Crystal record: HfTiS4 (P21/m)

HfTiS4 was derived from HfTiO4 (P21/m; itself made from HfO2 by substitution) by replacing O by S.

How was it computed?
Structure relaxed by PBEsol in the program VASP. Relaxed separately: PBEsol+U+D3(BJ)-ATM (our DFT code; an effective U of 3 eV on Ti d (orthogonalised atomic orbitals)), the machine-learned potential MACE-MPA-0 and r2SCAN (our DFT code).

Computing times, on virtual CPUs of a shared Intel Xeon (Granite Rapids) server
Method | k-points | One run
PBEsol (VASP) | 4×6×3 | not given
PBEsol+U+D3(BJ)-ATM (our DFT code) | 4×6×3 | 80 s on 1 CPU
r2SCAN (our DFT code) | 4×6×3 | 78 s on 1 CPU
MACE-MPA-0 | n/a | under 1 s on 1 CPU
One run is the wall time to compute the 12-atom cell from scratch, at fixed geometry with those k-points, plus any analysis of its bands, orbitals and charges, which differs between methods.

The cell's proportions changed by 22% as it relaxed. The formation energy's elemental references include the S8 molecule.

What does the calculation predict?
Property | PBEsol | PBEsol+U+D3(BJ)-ATM | MACE-MPA-0 | r2SCAN
Band gap (eV) | 0.48 | 0.63 | n/a | 0.95
Formation energy (eV/atom) | −1.406 | n/a | −1.308 | −1.560
Volume per atom (Å³) | 18.11 | 17.78 | 19.13 | 19.00
Bulk modulus (GPa) | 83 | n/a | 73 | n/a
Harmonic-mean electron mass (m_e) | 0.376 | n/a | n/a | n/a
Shear modulus (GPa) | 40 | n/a | 31 | n/a

In PBEsol the gap is indirect; the valence edge is mainly S p; the conduction edge is mainly Ti d and Hf d.

What is known of its stability?
At 0 K, PBEsol finds no imaginary vibration at the zone centre.

Where are the atoms?
Monoclinic, P21/m (No. 11), with a = 6.758 Å, b = 3.639 Å, c = 9.156 Å, β = 105.1°
S 2e (0.577, 1/4, 0.151), 2e (0.182, 3/4, 0.107), 2e (0.334, 1/4, 0.399), 2e (0.088, 1/4, 0.641)
Ti 2e (0.454, 1/4, 0.680)
Hf 2e (0.956, 1/4, 0.183)

Hf has 7 S at 2.50 to 2.79 Å; Ti has 7 S at 2.40 to 2.71 Å.